Relaxed structures from a DFT study of Pb on Mo's site in MoS2 (P63/mmc)

They can include metastable forms and reference structures, such as a clean host or a free molecule. Learned potentials proposed many of the starting structures, and made any amorphous part.

A periodic cell (Mo17PbS36), relaxed in r2SCAN+rVV10:
54
Lattice="9.5196 0 0 4.7598 8.2442 0 0 0 12.4361" pbc="T T T"
S 1.754 0.776 1.487
S 7.761 0.808 1.491
S 4.749 0.912 1.53
S 9.492 3.879 1.493
S 7.973 6.432 1.499
S 11.085 6.413 1.514
S 3.185 3.674 1.566
S 6.359 3.66 1.561
S 4.761 6.439 1.562
Mo 3.241 1.829 3.105
Mo 6.255 1.814 3.106
Pb 9.557 1.857 3.102
Mo 4.781 4.603 3.105
Mo 7.911 4.699 3.105
Mo 11.134 4.66 3.105
Mo 6.447 7.243 3.105
Mo 12.612 7.25 3.104
Mo 9.521 7.327 3.105
S 3.186 3.674 4.645
S 6.359 3.659 4.649
S 4.761 6.439 4.648
S 1.752 0.775 4.721
S 7.763 0.808 4.716
S 4.749 0.911 4.68
S 9.493 3.876 4.716
S 7.973 6.431 4.711
S 11.086 6.412 4.696
S 3.172 1.833 7.771
S 6.345 1.831 7.77
S 9.519 1.831 7.768
S 4.759 4.579 7.768
S 7.931 4.579 7.772
S 11.107 4.579 7.77
S 6.345 7.327 7.773
S 9.52 7.33 7.771
S 12.692 7.327 7.77
Mo 1.589 0.919 9.325
Mo 4.762 0.92 9.324
Mo 7.935 0.919 9.324
Mo 3.176 3.667 9.324
Mo 6.348 3.667 9.325
Mo 9.522 3.667 9.323
Mo 4.762 6.414 9.324
Mo 7.936 6.415 9.324
Mo 11.11 6.415 9.324
S 3.172 1.833 10.879
S 6.345 1.831 10.879
S 9.519 1.832 10.881
S 4.759 4.58 10.88
S 7.931 4.579 10.876
S 11.106 4.579 10.877
S 6.345 7.327 10.877
S 9.521 7.329 10.877
S 12.692 7.327 10.878

A periodic cell (Mo17PbS36, atomic moments summing to 1.7 μB), relaxed in r2SCAN+rVV10:
54
Lattice="9.5196 0 0 4.7598 8.2442 0 0 0 12.4361" pbc="T T T"
S 1.764 0.797 1.489
S 7.779 0.827 1.503
S 4.771 0.896 1.503
S 9.506 3.887 1.487
S 7.958 6.433 1.502
S 11.093 6.439 1.504
S 3.149 3.652 1.576
S 6.354 3.664 1.568
S 4.762 6.415 1.566
Mo 3.28 1.778 3.106
Mo 6.249 1.801 3.105
Pb 9.552 1.859 3.103
Mo 4.757 4.578 3.105
Mo 7.901 4.694 3.105
Mo 11.113 4.703 3.104
Mo 6.421 7.245 3.105
Mo 9.526 7.336 3.105
Mo 12.623 7.258 3.106
S 3.148 3.652 4.635
S 6.354 3.663 4.642
S 4.762 6.414 4.646
S 1.763 0.797 4.72
S 7.782 0.826 4.706
S 4.772 0.895 4.708
S 9.507 3.885 4.722
S 7.958 6.431 4.709
S 11.093 6.437 4.706
S 3.173 1.832 7.771
S 6.346 1.832 7.771
S 9.519 1.832 7.768
S 4.758 4.579 7.768
S 7.93 4.579 7.771
S 11.107 4.58 7.77
S 6.344 7.327 7.772
S 9.519 7.329 7.772
S 12.693 7.328 7.77
Mo 1.589 0.919 9.325
Mo 4.763 0.92 9.324
Mo 7.936 0.919 9.324
Mo 3.176 3.667 9.324
Mo 6.347 3.667 9.324
Mo 9.522 3.667 9.323
Mo 4.762 6.413 9.324
Mo 7.935 6.415 9.324
Mo 11.11 6.415 9.324
S 3.173 1.832 10.879
S 6.346 1.831 10.879
S 9.519 1.832 10.88
S 4.758 4.579 10.88
S 7.931 4.579 10.876
S 11.107 4.58 10.877
S 6.344 7.327 10.877
S 9.52 7.327 10.876
S 12.693 7.328 10.877

A periodic cell (Mo17PbS36, charge -2), relaxed in r2SCAN+rVV10:
54
Lattice="9.5196 0 0 4.7598 8.2442 0 0 0 12.4361" pbc="T T T"
S 1.76 0.794 1.485
S 4.78 0.907 1.502
S 7.818 0.85 1.528
S 9.502 3.882 1.484
S 7.966 6.436 1.53
S 11.109 6.44 1.507
S 3.162 3.658 1.572
S 6.357 3.675 1.57
S 4.774 6.412 1.573
Mo 3.278 1.795 3.109
Mo 6.257 1.813 3.107
Pb 9.603 1.881 3.112
Mo 4.76 4.577 3.108
Mo 7.92 4.678 3.106
Mo 11.125 4.687 3.107
Mo 6.42 7.265 3.11
Mo 9.539 7.342 3.108
Mo 12.638 7.261 3.11
S 3.16 3.659 4.643
S 6.358 3.675 4.643
S 4.773 6.41 4.648
S 1.765 0.79 4.735
S 7.817 0.846 4.692
S 4.781 0.906 4.715
S 9.502 3.88 4.731
S 7.967 6.435 4.686
S 11.108 6.438 4.708
S 3.186 1.839 7.769
S 6.359 1.837 7.769
S 9.532 1.84 7.768
S 4.771 4.586 7.766
S 7.943 4.586 7.771
S 11.118 4.587 7.769
S 6.356 7.333 7.771
S 9.531 7.336 7.769
S 12.705 7.336 7.767
Mo 1.602 0.925 9.325
Mo 4.775 0.926 9.327
Mo 7.948 0.926 9.326
Mo 3.189 3.674 9.326
Mo 6.359 3.672 9.326
Mo 9.534 3.676 9.327
Mo 4.773 6.42 9.326
Mo 7.947 6.422 9.326
Mo 11.121 6.422 9.326
S 3.184 1.839 10.884
S 6.359 1.838 10.886
S 9.532 1.839 10.884
S 4.771 4.587 10.886
S 7.941 4.587 10.881
S 11.119 4.588 10.883
S 6.356 7.335 10.882
S 9.532 7.335 10.883
S 12.704 7.337 10.883

A periodic cell (Mo17PbS36, charge -1, atomic moments summing to 0.9 μB), relaxed in r2SCAN+rVV10:
54
Lattice="9.5196 0 0 4.7598 8.2442 0 0 0 12.4361" pbc="T T T"
S 1.74 0.788 1.491
S 7.777 0.824 1.513
S 4.752 0.906 1.516
S 9.487 3.868 1.491
S 7.958 6.429 1.51
S 11.085 6.418 1.514
S 3.165 3.664 1.568
S 6.348 3.663 1.565
S 4.756 6.424 1.568
Mo 3.247 1.812 3.106
Mo 6.245 1.808 3.106
Pb 9.563 1.868 3.119
Mo 4.76 4.586 3.105
Mo 7.902 4.688 3.105
Mo 11.122 4.663 3.105
Mo 6.427 7.251 3.106
Mo 9.515 7.328 3.105
Mo 12.612 7.255 3.106
S 3.166 3.664 4.642
S 6.349 3.663 4.644
S 4.757 6.422 4.644
S 1.747 0.784 4.727
S 7.771 0.818 4.708
S 4.752 0.905 4.694
S 9.488 3.873 4.727
S 7.96 6.429 4.7
S 11.085 6.417 4.696
S 3.173 1.831 7.769
S 6.346 1.83 7.768
S 9.52 1.831 7.766
S 4.759 4.578 7.766
S 7.931 4.578 7.769
S 11.107 4.578 7.768
S 6.344 7.325 7.77
S 9.52 7.328 7.769
S 12.692 7.327 7.767
Mo 1.589 0.917 9.323
Mo 4.762 0.919 9.324
Mo 7.936 0.918 9.323
Mo 3.176 3.666 9.324
Mo 6.347 3.665 9.324
Mo 9.522 3.666 9.323
Mo 4.761 6.412 9.323
Mo 7.935 6.414 9.324
Mo 11.11 6.413 9.323
S 3.172 1.831 10.879
S 6.347 1.83 10.88
S 9.519 1.831 10.88
S 4.759 4.578 10.881
S 7.931 4.578 10.877
S 11.106 4.579 10.878
S 6.345 7.326 10.878
S 9.521 7.327 10.878
S 12.692 7.327 10.878

A periodic cell (Mo17PbS36, charge +1, atomic moments summing to 0.8 μB), relaxed in r2SCAN+rVV10:
54
Lattice="9.5196 0 0 4.7598 8.2442 0 0 0 12.4361" pbc="T T T"
S 1.769 0.771 1.484
S 7.772 0.819 1.494
S 4.76 0.904 1.519
S 9.488 3.901 1.487
S 7.969 6.436 1.478
S 11.089 6.427 1.512
S 3.164 3.66 1.571
S 6.358 3.659 1.561
S 4.76 6.427 1.558
Mo 3.26 1.793 3.107
Mo 6.255 1.806 3.106
Pb 9.558 1.859 3.103
Mo 4.773 4.593 3.105
Mo 7.888 4.722 3.107
Mo 11.116 4.684 3.104
Mo 6.443 7.218 3.103
Mo 9.519 7.331 3.105
Mo 12.622 7.257 3.104
S 3.164 3.661 4.639
S 1.768 0.77 4.725
S 7.774 0.819 4.714
S 4.762 0.902 4.693
S 6.358 3.658 4.651
S 9.489 3.899 4.723
S 4.761 6.427 4.652
S 7.97 6.435 4.732
S 11.09 6.426 4.697
S 3.173 1.831 7.771
S 6.345 1.831 7.771
S 9.519 1.831 7.768
S 4.758 4.578 7.769
S 7.93 4.579 7.772
S 11.107 4.579 7.77
S 6.344 7.327 7.774
S 9.52 7.33 7.773
S 12.692 7.328 7.771
Mo 1.589 0.919 9.325
Mo 4.763 0.921 9.324
Mo 7.936 0.92 9.324
Mo 3.176 3.667 9.324
Mo 6.347 3.667 9.324
Mo 9.522 3.667 9.323
Mo 4.762 6.413 9.324
Mo 7.935 6.415 9.324
Mo 11.111 6.415 9.324
S 3.172 1.833 10.879
S 6.346 1.832 10.878
S 9.519 1.832 10.881
S 4.757 4.579 10.879
S 7.931 4.579 10.874
S 11.106 4.58 10.877
S 6.344 7.327 10.876
S 9.521 7.328 10.875
S 12.692 7.327 10.877

A periodic cell (Mo17PbS36, charge +2), relaxed in r2SCAN+rVV10:
54
Lattice="9.5196 0 0 4.7598 8.2442 0 0 0 12.4361" pbc="T T T"
S 1.761 0.757 1.509
S 7.754 0.805 1.527
S 4.749 0.886 1.543
S 9.473 3.9 1.516
S 7.949 6.42 1.503
S 11.073 6.418 1.539
S 3.137 3.641 1.601
S 6.34 3.646 1.591
S 4.741 6.408 1.585
Mo 3.252 1.772 3.134
Mo 6.234 1.791 3.137
Pb 9.545 1.849 3.118
Mo 4.749 4.575 3.135
Mo 7.862 4.71 3.137
Mo 11.098 4.685 3.135
Mo 6.42 7.199 3.129
Mo 12.604 7.241 3.136
Mo 9.502 7.32 3.135
S 1.753 0.761 4.745
S 7.762 0.811 4.739
S 4.745 0.887 4.728
S 3.135 3.644 4.668
S 6.338 3.647 4.682
S 9.474 3.89 4.748
S 4.744 6.41 4.681
S 11.071 6.42 4.732
S 7.945 6.424 4.764
S 3.162 1.825 7.797
S 6.335 1.825 7.796
S 9.51 1.825 7.794
S 4.747 4.573 7.795
S 7.92 4.573 7.797
S 11.096 4.573 7.795
S 6.334 7.321 7.8
S 9.509 7.324 7.799
S 12.683 7.322 7.796
Mo 1.58 0.913 9.347
Mo 4.753 0.915 9.346
Mo 7.928 0.914 9.345
Mo 3.167 3.662 9.345
Mo 6.338 3.661 9.345
Mo 9.513 3.662 9.344
Mo 4.752 6.408 9.345
Mo 7.926 6.41 9.345
Mo 11.101 6.409 9.345
S 3.163 1.826 10.896
S 6.335 1.826 10.895
S 9.509 1.826 10.898
S 4.748 4.572 10.896
S 7.92 4.572 10.891
S 11.097 4.573 10.893
S 6.334 7.319 10.894
S 9.511 7.321 10.892
S 12.682 7.321 10.894

A periodic cell (Mo37PbS76, charge +2), relaxed in r2SCAN+rVV10:
114
Lattice="-11.1062 -8.2442 0 1.5866 -13.7404 0 -3.1732 -5.4962 12.4361" pbc="T T T"
S -9.576 -18.054 1.497
S -4.774 -15.607 1.549
S -1.644 -15.605 1.532
S -7.93 -15.518 1.544
S -6.338 -12.852 1.544
S -3.237 -12.853 1.531
S -0.184 -12.912 1.502
S -9.521 -12.805 1.542
S -7.849 -10.16 1.532
S -4.723 -10.092 1.547
S -9.296 -7.506 1.503
S -6.272 -7.364 1.539
S -3.165 -7.322 1.545
S -0.037 -7.216 1.54
S -4.771 -4.59 1.544
S -1.6 -4.545 1.546
S -6.374 -18.344 1.562
S -11.112 -10.06 1.566
S -1.577 -10.081 1.578
Mo -6.228 -20.201 3.109
Pb -9.483 -20.13 3.11
Mo -4.769 -17.431 3.108
Mo -7.91 -17.307 3.113
Mo -6.343 -14.665 3.11
Mo -3.203 -14.67 3.108
Mo -0.081 -14.741 3.101
Mo -9.531 -14.609 3.109
Mo -11.104 -11.894 3.104
Mo -7.907 -11.943 3.106
Mo -4.773 -11.928 3.109
Mo -1.718 -11.941 3.112
Mo -9.397 -9.272 3.103
Mo -6.301 -9.197 3.108
Mo -3.159 -9.151 3.11
Mo -0.035 -8.994 3.112
Mo -4.739 -6.417 3.107
Mo -1.613 -6.356 3.108
Mo -3.201 -3.663 3.107
S -11.113 -10.058 4.641
S -1.576 -10.079 4.642
S -7.709 -21.25 4.711
S -6.373 -18.345 4.656
S -3.184 -18.329 4.671
S -9.576 -18.057 4.726
S -4.773 -15.606 4.668
S -1.643 -15.604 4.679
S -11.145 -15.457 4.678
S -7.931 -15.515 4.675
S -3.237 -12.853 4.686
S -0.186 -12.916 4.713
S -9.522 -12.8 4.671
S -6.34 -12.848 4.672
S -7.852 -10.156 4.68
S -4.727 -10.09 4.67
S -6.275 -7.362 4.676
S -3.166 -7.319 4.672
S -1.601 -4.54 4.667
S -11.107 -22.905 7.775
S -9.519 -20.154 7.765
S -6.342 -20.152 7.771
S -11.107 -17.4 7.773
S -7.931 -17.402 7.772
S -4.758 -17.406 7.775
S -1.586 -17.405 7.781
S -12.693 -14.652 7.779
S -9.518 -14.655 7.776
S -6.344 -14.656 7.775
S -3.171 -14.656 7.776
S -11.108 -11.909 7.777
S -7.932 -11.908 7.776
S -4.757 -11.907 7.775
S -1.588 -11.907 7.774
S -9.52 -9.166 7.773
S -6.345 -9.159 7.773
S -3.171 -9.159 7.775
S -4.759 -6.41 7.777
Mo -9.519 -23.817 9.328
Mo -11.106 -21.069 9.322
Mo -7.932 -21.07 9.321
Mo -12.692 -18.319 9.327
Mo -9.519 -18.32 9.32
Mo -6.346 -18.32 9.325
Mo -3.174 -18.32 9.332
Mo -11.105 -15.571 9.327
Mo -7.931 -15.572 9.327
Mo -4.759 -15.572 9.326
Mo -1.587 -15.572 9.332
Mo -12.692 -12.823 9.334
Mo -9.518 -12.823 9.328
Mo -6.344 -12.824 9.326
Mo -3.172 -12.824 9.327
Mo -7.931 -10.076 9.327
Mo -4.759 -10.075 9.327
Mo -6.345 -7.328 9.327
Mo -3.173 -7.327 9.328
S -11.104 -22.897 10.88
S -7.932 -22.899 10.878
S -12.69 -20.153 10.878
S -9.518 -20.152 10.872
S -6.348 -20.152 10.876
S -11.103 -17.405 10.876
S -7.934 -17.405 10.876
S -4.764 -17.402 10.88
S -1.587 -17.403 10.888
S -12.691 -14.658 10.882
S -9.518 -14.656 10.879
S -6.344 -14.655 10.88
S -3.176 -14.653 10.881
S -11.102 -11.906 10.883
S -7.93 -11.906 10.879
S -4.759 -11.906 10.879
S -6.346 -9.158 10.879
S -3.172 -9.158 10.879
S -4.761 -6.413 10.882

A periodic cell (Mo37PbS76, atomic moments summing to 1.7 μB), relaxed in r2SCAN+rVV10:
114
Lattice="-11.1062 -8.2442 0 1.5866 -13.7404 0 -3.1732 -5.4962 12.4361" pbc="T T T"
S -9.548 -18.106 1.514
S -4.793 -15.604 1.547
S -1.662 -15.618 1.534
S -7.939 -15.503 1.531
S -3.26 -12.858 1.535
S -0.216 -12.915 1.512
S -9.539 -12.797 1.548
S -6.358 -12.843 1.541
S -7.859 -10.145 1.533
S -4.734 -10.101 1.548
S -9.26 -7.475 1.495
S -6.241 -7.372 1.535
S -3.145 -7.322 1.548
S -0.026 -7.244 1.537
S -4.778 -4.596 1.548
S -1.601 -4.545 1.545
S -6.38 -18.349 1.578
S -1.597 -10.072 1.569
S -11.112 -10.037 1.576
Pb -9.501 -20.178 3.108
Mo -6.192 -20.223 3.109
Mo -4.776 -17.425 3.109
Mo -7.933 -17.277 3.108
Mo -6.358 -14.652 3.109
Mo -3.226 -14.684 3.109
Mo -0.121 -14.731 3.109
Mo -9.532 -14.615 3.109
Mo -11.122 -11.887 3.109
Mo -7.923 -11.935 3.109
Mo -4.793 -11.937 3.109
Mo -1.728 -11.926 3.109
Mo -9.396 -9.262 3.109
Mo -6.297 -9.196 3.109
Mo -3.166 -9.159 3.109
Mo -0.06 -9.038 3.108
Mo -4.718 -6.426 3.109
Mo -1.589 -6.36 3.109
Mo -3.207 -3.675 3.109
S -6.38 -18.349 4.639
S -1.597 -10.072 4.648
S -11.112 -10.038 4.642
S -7.674 -21.215 4.722
S -3.191 -18.337 4.67
S -9.548 -18.106 4.702
S -4.793 -15.604 4.671
S -1.662 -15.618 4.684
S -11.132 -15.488 4.681
S -7.939 -15.503 4.686
S -3.26 -12.858 4.683
S -0.216 -12.915 4.705
S -9.539 -12.798 4.669
S -6.358 -12.843 4.677
S -7.859 -10.145 4.685
S -4.734 -10.101 4.67
S -6.241 -7.372 4.683
S -3.145 -7.322 4.669
S -1.601 -4.545 4.673
S -11.108 -22.905 7.772
S -9.518 -20.153 7.76
S -6.34 -20.151 7.768
S -11.109 -17.4 7.767
S -7.929 -17.401 7.767
S -4.756 -17.404 7.774
S -1.586 -17.404 7.781
S -12.693 -14.652 7.775
S -9.519 -14.654 7.771
S -6.343 -14.655 7.772
S -3.171 -14.657 7.775
S -11.108 -11.908 7.774
S -7.932 -11.909 7.772
S -4.759 -11.907 7.772
S -1.59 -11.907 7.768
S -9.519 -9.165 7.769
S -6.345 -9.159 7.771
S -3.173 -9.157 7.771
S -4.757 -6.408 7.776
Mo -9.519 -23.816 9.328
Mo -11.106 -21.068 9.32
Mo -7.931 -21.069 9.319
Mo -12.693 -18.319 9.324
Mo -9.519 -18.319 9.318
Mo -6.346 -18.32 9.326
Mo -3.173 -18.32 9.335
Mo -11.105 -15.571 9.326
Mo -7.932 -15.571 9.325
Mo -4.759 -15.572 9.329
Mo -1.586 -15.571 9.334
Mo -12.691 -12.823 9.335
Mo -9.518 -12.823 9.328
Mo -6.345 -12.823 9.328
Mo -3.173 -12.823 9.327
Mo -7.932 -10.076 9.326
Mo -4.759 -10.074 9.327
Mo -6.345 -7.327 9.327
Mo -3.172 -7.327 9.329
S -11.103 -22.895 10.883
S -7.932 -22.898 10.88
S -12.69 -20.151 10.879
S -9.517 -20.151 10.872
S -6.348 -20.153 10.879
S -11.103 -17.406 10.877
S -7.935 -17.405 10.877
S -4.764 -17.403 10.886
S -1.585 -17.403 10.894
S -12.69 -14.66 10.885
S -9.518 -14.656 10.882
S -6.347 -14.655 10.883
S -3.175 -14.652 10.886
S -11.101 -11.905 10.886
S -7.931 -11.907 10.883
S -4.759 -11.906 10.882
S -6.346 -9.16 10.882
S -3.172 -9.159 10.883
S -4.76 -6.415 10.887

A periodic cell (Mo37PbS76, charge -2), relaxed in r2SCAN+rVV10:
114
Lattice="-11.1062 -8.2442 0 1.5866 -13.7404 0 -3.1732 -5.4962 12.4361" pbc="T T T"
S -9.533 -18.069 1.517
S -1.671 -15.633 1.536
S -7.93 -15.486 1.534
S -3.256 -12.867 1.535
S -0.205 -12.943 1.529
S -6.348 -12.829 1.538
S -7.857 -10.133 1.535
S -9.306 -7.464 1.516
S -6.257 -7.369 1.536
S -0.018 -7.223 1.536
S -6.37 -18.338 1.578
S -4.798 -15.6 1.55
S -9.526 -12.783 1.551
S -11.114 -10.051 1.58
S -4.723 -10.097 1.551
S -1.565 -10.087 1.58
S -3.138 -7.332 1.55
S -4.786 -4.613 1.55
S -1.608 -4.543 1.55
Mo -6.205 -20.2 3.109
Pb -9.497 -20.142 3.111
Mo -4.781 -17.428 3.109
Mo -7.902 -17.266 3.109
Mo -0.115 -14.758 3.109
Mo -3.229 -14.692 3.109
Mo -9.525 -14.596 3.109
Mo -6.359 -14.629 3.109
Mo -1.726 -11.954 3.109
Mo -11.121 -11.882 3.109
Mo -7.903 -11.921 3.109
Mo -4.785 -11.935 3.109
Mo -9.412 -9.267 3.109
Mo -6.294 -9.192 3.109
Mo -3.148 -9.166 3.109
Mo -0.037 -9.007 3.109
Mo -4.722 -6.445 3.109
Mo -1.586 -6.357 3.109
Mo -3.226 -3.685 3.109
S -6.369 -18.338 4.639
S -11.114 -10.052 4.639
S -1.565 -10.087 4.638
S -7.719 -21.205 4.703
S -3.199 -18.354 4.668
S -9.533 -18.068 4.702
S -4.798 -15.6 4.668
S -1.671 -15.633 4.683
S -11.124 -15.467 4.682
S -7.93 -15.486 4.683
S -3.256 -12.867 4.683
S -0.206 -12.944 4.69
S -9.526 -12.783 4.667
S -6.348 -12.829 4.68
S -7.857 -10.133 4.683
S -4.723 -10.097 4.667
S -6.257 -7.369 4.682
S -3.139 -7.332 4.668
S -1.608 -4.543 4.668
S -11.108 -22.905 7.77
S -9.519 -20.153 7.758
S -6.341 -20.151 7.766
S -11.108 -17.4 7.765
S -7.928 -17.401 7.765
S -4.755 -17.404 7.774
S -1.586 -17.405 7.781
S -12.693 -14.652 7.776
S -9.519 -14.654 7.771
S -6.343 -14.656 7.773
S -3.171 -14.658 7.774
S -11.108 -11.909 7.774
S -7.933 -11.909 7.772
S -4.759 -11.907 7.772
S -1.589 -11.907 7.766
S -9.519 -9.164 7.766
S -6.345 -9.159 7.77
S -3.172 -9.157 7.77
S -4.757 -6.409 7.776
Mo -9.518 -23.816 9.327
Mo -11.105 -21.068 9.32
Mo -7.931 -21.068 9.318
Mo -12.692 -18.319 9.324
Mo -9.518 -18.319 9.317
Mo -6.345 -18.32 9.326
Mo -3.173 -18.32 9.336
Mo -11.105 -15.571 9.327
Mo -7.931 -15.571 9.326
Mo -4.758 -15.572 9.33
Mo -1.585 -15.571 9.335
Mo -12.691 -12.823 9.337
Mo -9.519 -12.823 9.329
Mo -6.345 -12.823 9.328
Mo -3.172 -12.823 9.327
Mo -7.932 -10.075 9.325
Mo -4.758 -10.074 9.327
Mo -6.345 -7.327 9.327
Mo -3.172 -7.327 9.33
S -11.102 -22.895 10.884
S -7.931 -22.897 10.88
S -12.689 -20.151 10.88
S -9.517 -20.151 10.873
S -6.348 -20.153 10.88
S -11.103 -17.406 10.878
S -7.935 -17.405 10.878
S -4.763 -17.404 10.888
S -1.586 -17.403 10.896
S -12.69 -14.659 10.889
S -9.518 -14.657 10.884
S -6.346 -14.656 10.885
S -3.174 -14.652 10.888
S -11.102 -11.905 10.888
S -7.931 -11.906 10.883
S -4.759 -11.906 10.883
S -6.346 -9.16 10.882
S -3.171 -9.161 10.884
S -4.761 -6.415 10.889

A periodic cell (Mo37PbS76, charge -1, atomic moments summing to 0.9 μB), relaxed in r2SCAN+rVV10:
114
Lattice="-11.1062 -8.2442 0 1.5866 -13.7404 0 -3.1732 -5.4962 12.4361" pbc="T T T"
S -9.573 -18.063 1.514
S -4.797 -15.607 1.55
S -1.657 -15.612 1.539
S -7.944 -15.496 1.533
S -3.262 -12.865 1.535
S -0.199 -12.904 1.526
S -9.536 -12.788 1.55
S -6.355 -12.843 1.54
S -7.864 -10.144 1.537
S -4.732 -10.103 1.55
S -9.284 -7.487 1.503
S -6.255 -7.375 1.536
S -0.034 -7.215 1.534
S -4.792 -4.599 1.549
S -1.617 -4.538 1.548
S -6.399 -18.353 1.581
S -11.119 -10.06 1.572
S -1.585 -10.077 1.578
S -3.152 -7.324 1.551
Pb -9.484 -20.164 3.112
Mo -6.212 -20.233 3.109
Mo -4.791 -17.43 3.109
Mo -7.941 -17.266 3.109
Mo -3.228 -14.685 3.109
Mo -0.092 -14.74 3.11
Mo -9.537 -14.6 3.109
Mo -6.361 -14.65 3.109
Mo -11.128 -11.886 3.109
Mo -7.912 -11.933 3.109
Mo -4.793 -11.939 3.109
Mo -1.729 -11.947 3.11
Mo -9.427 -9.276 3.109
Mo -6.299 -9.198 3.109
Mo -3.165 -9.163 3.109
Mo -0.058 -9.001 3.109
Mo -4.732 -6.429 3.109
Mo -1.599 -6.349 3.109
Mo -3.226 -3.67 3.109
S -6.399 -18.353 4.638
S -11.118 -10.061 4.647
S -1.585 -10.077 4.64
S -7.697 -21.228 4.717
S -3.205 -18.339 4.669
S -9.573 -18.061 4.706
S -4.797 -15.607 4.669
S -1.658 -15.612 4.68
S -11.141 -15.459 4.684
S -7.945 -15.495 4.685
S -3.263 -12.865 4.684
S -0.2 -12.904 4.695
S -9.536 -12.789 4.668
S -6.355 -12.842 4.678
S -7.864 -10.144 4.681
S -4.732 -10.102 4.669
S -6.254 -7.374 4.681
S -3.152 -7.324 4.666
S -1.617 -4.538 4.67
S -11.108 -22.905 7.771
S -9.518 -20.153 7.759
S -6.34 -20.151 7.768
S -11.109 -17.399 7.766
S -7.929 -17.401 7.767
S -4.756 -17.405 7.775
S -1.586 -17.404 7.782
S -12.694 -14.651 7.776
S -9.519 -14.654 7.771
S -6.343 -14.656 7.773
S -3.171 -14.658 7.775
S -11.108 -11.909 7.775
S -7.932 -11.909 7.772
S -4.76 -11.907 7.772
S -1.59 -11.907 7.767
S -9.519 -9.165 7.768
S -6.345 -9.159 7.77
S -3.173 -9.156 7.77
S -4.757 -6.408 7.776
Mo -9.519 -23.816 9.327
Mo -11.106 -21.068 9.319
Mo -7.931 -21.069 9.319
Mo -12.693 -18.319 9.324
Mo -9.519 -18.319 9.317
Mo -6.346 -18.32 9.327
Mo -3.173 -18.319 9.337
Mo -11.105 -15.571 9.327
Mo -7.932 -15.571 9.326
Mo -4.759 -15.572 9.33
Mo -1.586 -15.571 9.335
Mo -12.691 -12.823 9.336
Mo -9.518 -12.823 9.329
Mo -6.345 -12.823 9.328
Mo -3.173 -12.823 9.327
Mo -7.932 -10.076 9.326
Mo -4.759 -10.074 9.327
Mo -6.345 -7.327 9.328
Mo -3.172 -7.327 9.33
S -11.102 -22.894 10.883
S -7.932 -22.898 10.88
S -12.689 -20.151 10.879
S -9.518 -20.151 10.872
S -6.349 -20.153 10.88
S -11.104 -17.407 10.878
S -7.936 -17.405 10.879
S -4.764 -17.403 10.888
S -1.585 -17.403 10.896
S -12.69 -14.66 10.887
S -9.518 -14.657 10.884
S -6.346 -14.655 10.885
S -3.175 -14.652 10.887
S -11.101 -11.905 10.887
S -7.931 -11.906 10.884
S -4.759 -11.905 10.883
S -6.346 -9.16 10.883
S -3.171 -9.161 10.884
S -4.76 -6.415 10.888

A periodic cell (Mo37PbS76, charge +1, atomic moments summing to 0.9 μB), relaxed in r2SCAN+rVV10:
114
Lattice="-11.1062 -8.2442 0 1.5866 -13.7404 0 -3.1732 -5.4962 12.4361" pbc="T T T"
S -9.536 -18.081 1.498
S -4.785 -15.597 1.545
S -1.657 -15.627 1.535
S -7.927 -15.5 1.533
S -3.253 -12.858 1.532
S -0.21 -12.94 1.502
S -9.531 -12.798 1.545
S -6.351 -12.829 1.543
S -7.871 -10.131 1.532
S -4.735 -10.086 1.546
S -9.317 -7.458 1.498
S -6.271 -7.36 1.536
S -3.157 -7.332 1.546
S -0.021 -7.238 1.532
S -4.776 -4.6 1.546
S -1.602 -4.561 1.545
S -6.365 -18.334 1.57
S -11.115 -10.06 1.572
S -1.572 -10.085 1.573
Pb -9.513 -20.151 3.108
Mo -6.219 -20.198 3.109
Mo -4.769 -17.42 3.109
Mo -7.906 -17.276 3.108
Mo -0.108 -14.751 3.109
Mo -3.218 -14.682 3.109
Mo -9.526 -14.613 3.108
Mo -6.349 -14.644 3.108
Mo -1.722 -11.954 3.109
Mo -11.12 -11.9 3.108
Mo -7.923 -11.925 3.108
Mo -4.78 -11.918 3.109
Mo -9.42 -9.256 3.109
Mo -6.31 -9.187 3.109
Mo -3.165 -9.161 3.109
Mo -0.032 -9.015 3.108
Mo -4.733 -6.427 3.109
Mo -1.597 -6.378 3.109
Mo -3.206 -3.687 3.109
S -6.365 -18.334 4.647
S -11.115 -10.06 4.646
S -1.572 -10.085 4.645
S -7.731 -21.198 4.719
S -3.189 -18.341 4.672
S -9.535 -18.081 4.718
S -4.785 -15.597 4.672
S -1.657 -15.627 4.682
S -11.127 -15.483 4.685
S -7.927 -15.5 4.683
S -3.253 -12.858 4.685
S -0.209 -12.94 4.715
S -9.531 -12.798 4.671
S -6.351 -12.829 4.673
S -7.872 -10.131 4.685
S -4.735 -10.087 4.671
S -6.271 -7.36 4.682
S -3.157 -7.332 4.672
S -1.601 -4.56 4.672
S -11.108 -22.905 7.773
S -9.519 -20.152 7.763
S -6.342 -20.151 7.769
S -11.108 -17.4 7.769
S -7.929 -17.401 7.769
S -4.757 -17.405 7.774
S -1.585 -17.404 7.781
S -12.693 -14.653 7.775
S -9.518 -14.655 7.773
S -6.344 -14.656 7.773
S -3.171 -14.657 7.776
S -11.107 -11.908 7.774
S -7.932 -11.909 7.772
S -4.759 -11.908 7.772
S -1.589 -11.907 7.77
S -9.519 -9.164 7.769
S -6.345 -9.159 7.771
S -3.172 -9.158 7.771
S -4.758 -6.409 7.775
Mo -9.518 -23.816 9.327
Mo -11.105 -21.068 9.321
Mo -7.931 -21.068 9.32
Mo -12.692 -18.319 9.325
Mo -9.519 -18.319 9.32
Mo -6.346 -18.32 9.326
Mo -3.173 -18.32 9.333
Mo -11.105 -15.571 9.327
Mo -7.931 -15.571 9.327
Mo -4.759 -15.572 9.328
Mo -1.585 -15.571 9.334
Mo -12.691 -12.823 9.334
Mo -9.518 -12.823 9.327
Mo -6.345 -12.824 9.327
Mo -3.173 -12.823 9.327
Mo -7.932 -10.076 9.326
Mo -4.758 -10.075 9.326
Mo -6.345 -7.328 9.326
Mo -3.172 -7.327 9.328
S -11.102 -22.895 10.882
S -7.932 -22.898 10.879
S -12.69 -20.151 10.879
S -9.517 -20.151 10.873
S -6.347 -20.153 10.879
S -11.104 -17.405 10.878
S -7.934 -17.405 10.878
S -4.763 -17.403 10.884
S -1.586 -17.404 10.891
S -12.691 -14.659 10.884
S -9.518 -14.656 10.881
S -6.345 -14.656 10.883
S -3.175 -14.653 10.885
S -11.102 -11.906 10.884
S -7.931 -11.907 10.882
S -4.759 -11.906 10.881
S -6.346 -9.16 10.88
S -3.172 -9.16 10.882
S -4.76 -6.415 10.884
